Relaxed structures: Te

The amount of Ca in Te was varied, by putting it in place of one Te atom in cells of 27, 18 and 9 atoms. In each cell the atoms and the lattice relaxed.

Te (P3121), relaxed in r2SCAN (VASP):
{"group": "P3_121", "cell": {"a": 4.606, "c": 5.911}, "sites": [["Te", "3a", 0, 0.2553, "2/3"]]}

Te (P3121), relaxed in vdW-DF3-opt1 (Quantum ESPRESSO):
{"group": "P3_121", "cell": {"a": 4.356, "c": 5.97}, "sites": [["Te", "3a", 0, 0.2858, "2/3"]]}

Te (P3121), relaxed in M06-SX (VASP) (doubtful: it relaxed to a cell whose proportions differ from the given one's by over 8%):
{"group": "P3_121", "cell": {"a": 4.93, "c": 5.733}, "sites": [["Te", "3a", 0, 0.2339, "2/3"]]}

Te (P3121), relaxed in LDA (SIESTA):
{"group": "P3_121", "cell": {"a": 4.33, "c": 5.928}, "sites": [["Te", "3a", 0, 0.2926, "2/3"]]}

Ca substituting for Te in Te (P3121), 3.7% Ca, relaxed in r2SCAN (VASP) (doubtful: the k-mesh, or the interpolation on it, may be too coarse):
27
Lattice="-6.8628 -3.9739 5.2162 0 8.139 5.3119 -6.8628 3.9739 -5.2162" pbc="T T T"
Ca -5.337 3.995 -3.467
Te -7.623 5.318 -1.702
Te -7.642 2.729 -0.035
Te -3.025 2.727 -0.022
Te -5.336 6.772 0.041
Te -12.202 2.711 0.067
Te -7.636 0.021 1.749
Te -3.052 0.021 1.749
Te -9.949 4.032 1.778
Te -5.332 4.061 1.767
Te -7.608 8.118 1.819
Te -3.086 8.123 1.816
Te -5.336 1.465 3.4
Te -7.642 -2.686 3.534
Te -9.911 1.35 3.503
Te -7.53 5.33 3.488
Te -3.142 5.341 3.474
Te -5.339 9.444 3.528
Te -12.199 5.383 3.553
Te -9.888 9.429 3.616
Te -3.142 2.841 5.336
Te -7.53 2.851 5.323
Te -9.911 6.832 5.308
Te -0.76 6.837 5.296
Te -5.336 6.717 5.411
Te -7.608 0.064 6.992
Te -5.332 4.12 7.044

Ca substituting for Te in Te (P3121), 3.7% Ca, relaxed in PBEsol (Quantum ESPRESSO) (doubtful: the k-mesh, or the interpolation on it, may be too coarse):
27
Lattice="-6.7815 -3.9268 5.1191 0 8.0375 5.2093 -6.7815 3.9268 -5.1191" pbc="T T T"
Ca -5.276 3.947 -3.403
Te -9.78 1.296 -1.676
Te -7.534 5.285 -1.677
Te -12.057 2.679 0.042
Te -7.55 2.676 -0.015
Te -2.998 2.671 -0.01
Te -5.277 6.676 0.029
Te -7.55 0.02 1.716
Te -2.995 0.02 1.716
Te -9.805 3.993 1.741
Te -5.273 4.006 1.724
Te -7.525 8.011 1.779
Te -3.024 8.012 1.781
Te -7.55 -2.635 3.448
Te -9.8 1.356 3.443
Te -5.27 1.435 3.366
Te -7.458 5.297 3.413
Te -3.092 5.301 3.411
Te -12.058 5.329 3.494
Te -5.275 9.326 3.481
Te -7.458 2.782 5.229
Te -3.092 2.777 5.231
Te -9.8 6.723 5.199
Te -0.753 6.721 5.199
Te -5.27 6.643 5.276
Te -7.525 0.067 6.863
Te -5.273 4.073 6.918

Ca substituting for Te in Te (P3121), 3.7% Ca, relaxed in vdW-DF3-opt1 (Quantum ESPRESSO) (doubtful: the k-mesh, or the interpolation on it, may be too coarse):
27
Lattice="-6.8257 -3.9514 5.1667 0 8.0917 5.2607 -6.8257 3.9514 -5.1667" pbc="T T T"
Ca -5.309 3.972 -3.434
Te -9.848 1.3 -1.688
Te -7.573 5.305 -1.696
Te -7.594 2.691 -0.017
Te -3.022 2.693 -0.014
Te -5.309 6.718 0.03
Te -12.133 2.686 0.051
Te -7.595 0.021 1.733
Te -3.023 0.021 1.733
Te -5.309 4.031 1.745
Te -9.87 4.02 1.759
Te -7.574 8.066 1.798
Te -3.044 8.065 1.8
Te -5.31 1.446 3.399
Te -7.508 5.331 3.449
Te -3.11 5.335 3.448
Te -7.594 -2.649 3.482
Te -9.872 1.359 3.469
Te -12.135 5.367 3.529
Te -5.307 9.4 3.509
Te -7.508 2.802 5.277
Te -3.11 2.799 5.278
Te -5.31 6.688 5.327
Te -9.872 6.775 5.257
Te -0.748 6.78 5.256
Te -7.574 0.068 6.928
Te -5.309 4.103 6.981

Ca substituting for Te in Te (P3121), 3.7% Ca, relaxed in LDA (SIESTA) (doubtful: the k-mesh, or the interpolation on it, may be too coarse):
27
Lattice="-6.7984 -3.9345 5.1741 0 8.0459 5.2596 -6.7984 3.9345 -5.1741" pbc="T T T"
Ca -5.286 3.954 -3.44
Te -9.81 1.295 -1.691
Te -7.536 5.28 -1.711
Te -7.563 2.678 -0.017
Te -3.012 2.678 -0.015
Te -5.289 6.678 0.025
Te -12.086 2.661 0.055
Te -7.536 10.674 0.091
Te -7.562 0.02 1.734
Te -3.013 0.02 1.734
Te -5.288 4.011 1.748
Te -9.829 4 1.759
Te -7.546 8.018 1.794
Te -3.031 8.019 1.795
Te -5.287 1.427 3.409
Te -7.563 -2.639 3.485
Te -9.837 1.348 3.462
Te -12.087 5.342 3.529
Te -7.487 5.31 3.453
Te -3.088 5.311 3.453
Te -5.288 9.358 3.499
Te -7.487 2.775 5.275
Te -3.088 2.774 5.275
Te -9.837 6.737 5.266
Te -5.287 6.658 5.319
Te -7.546 0.067 6.934
Te -5.288 4.074 6.98

Ca substituting for Te in Te (P3121), 5.56% Ca, relaxed in r2SCAN (VASP):
18
Lattice="6.7831 3.9689 0.1276 0 -7.9378 -0.2553 0 -0.3618 -11.8157" pbc="T T T"
Te 1.656 -5.379 -11.825
Te 4.018 -1.37 -11.794
Te 6.299 2.511 -11.669
Te 3.485 -4.27 -9.974
Ca 1.673 -0.302 -9.846
Te 5.886 -0.302 -9.846
Te 1.656 -3.161 -8.123
Te 6.299 -3.114 -8.024
Te 4.018 0.767 -7.899
Te 1.467 -5.365 -5.958
Te 3.818 -1.241 -5.868
Te 6.2 2.79 -5.822
Te 3.149 -4.089 -4.066
Te 1.179 -0.121 -3.939
Te 5.544 -0.121 -3.939
Te 1.467 -2.814 -2.174
Te 6.2 -3.031 -2.056
Te 3.818 1 -2.009

Ca substituting for Te in Te (P3121), 5.56% Ca, relaxed in PBEsol (Quantum ESPRESSO):
18
Lattice="6.579 3.8869 0.0751 0 -7.7738 -0.1502 0 -0.2154 -11.2714" pbc="T T T"
Te 1.535 -5.34 -11.277
Te 3.773 -1.392 -11.278
Te 5.988 2.51 -11.194
Te 3.47 -4.066 -9.468
Ca 1.575 -0.18 -9.393
Te 5.741 -0.18 -9.393
Te 1.535 -2.793 -7.658
Te 5.988 -2.869 -7.592
Te 3.773 1.033 -7.508
Te 1.438 -5.322 -5.609
Te 3.643 -1.243 -5.621
Te 5.979 2.662 -5.602
Te 3.329 -3.959 -3.832
Te 1.378 -0.072 -3.757
Te 5.588 -0.072 -3.757
Te 1.438 -2.596 -2.056
Te 5.979 -2.806 -1.912
Te 3.643 1.099 -1.893

Ca substituting for Te in Te (P3121), 5.56% Ca, relaxed in vdW-DF3-opt1 (Quantum ESPRESSO):
18
Lattice="6.5148 3.8642 0.1136 0 -7.7285 -0.2272 0 -0.313 -11.7375" pbc="T T T"
Te 1.563 -5.311 -11.737
Te 3.774 -1.417 -11.723
Te 5.945 2.428 -11.603
Te 3.514 -4.125 -9.895
Ca 1.564 -0.261 -9.781
Te 5.741 -0.261 -9.781
Te 1.563 -2.939 -8.053
Te 5.945 -2.95 -7.96
Te 3.774 0.895 -7.84
Te 1.412 -5.26 -5.883
Te 3.609 -1.242 -5.843
Te 5.861 2.621 -5.789
Te 3.251 -3.969 -4.026
Te 1.257 -0.104 -3.912
Te 5.494 -0.104 -3.912
Te 1.412 -2.677 -2.169
Te 5.861 -2.83 -2.036
Te 3.609 1.034 -1.982

Ca substituting for Te in Te (P3121), 11.1% Ca, relaxed in r2SCAN (VASP):
9
Lattice="-2.2805 -3.7388 5.4572 4.2956 0.5214 5.6791 -2.253 4.7487 6.1177" pbc="T T T"
Ca 1.432 0.175 1.894
Te -0.793 1.627 3.849
Te -0.71 -0.554 5.939
Te 1.343 0.949 7.746
Te 1.511 -2.443 9.137
Te -0.959 1.911 9.422
Te -0.877 -0.268 11.511
Te 1.116 4.321 11.905
Te 1.28 0.929 13.293

Ca substituting for Te in Te (P3121), 11.1% Ca, relaxed in PBEsol (Quantum ESPRESSO):
9
Lattice="-2.3464 -3.8327 5.1091 4.2633 0.4054 5.163 -2.2727 4.5268 5.5128" pbc="T T T"
Ca 1.421 0.135 1.721
Te -0.771 1.671 3.508
Te -0.786 -0.822 5.325
Te 1.257 0.578 6.982
Te -3.033 0.387 7.082
Te 1.437 -2.388 8.486
Te -0.991 1.786 8.739
Te -1.005 -0.706 10.556
Te 1.049 3.756 10.741

Ca substituting for Te in Te (P3121), 11.1% Ca, relaxed in vdW-DF3-opt1 (Quantum ESPRESSO):
9
Lattice="-2.3681 -3.7417 5.4843 4.2207 0.4446 5.554 -2.2092 4.3821 5.9489" pbc="T T T"
Ca 1.407 0.148 1.852
Te -0.764 1.509 3.785
Te -0.791 -0.768 5.797
Te 1.293 0.635 7.512
Te -3.057 0.301 7.623
Te 1.324 -2.344 9.138
Te -0.972 1.704 9.338
Te -1 -0.571 11.35
Te 1.134 3.725 11.553

Ca substituting for Te in Te (P3121), 11.1% Ca, relaxed in LDA (SIESTA):
9
Lattice="-2.43 -3.8216 5.3145 4.2215 0.3999 5.2907 -2.2497 4.3313 5.6629" pbc="T T T"
Ca 1.407 0.133 1.764
Te -0.756 1.542 3.617
Te -0.856 -0.908 5.51
Te 1.235 0.498 7.161
Te -3.1 0.278 7.344
Te 1.263 -2.372 8.785
Te -1.01 1.685 8.994
Te -1.11 -0.766 10.887
Te 1.092 3.547 11.011
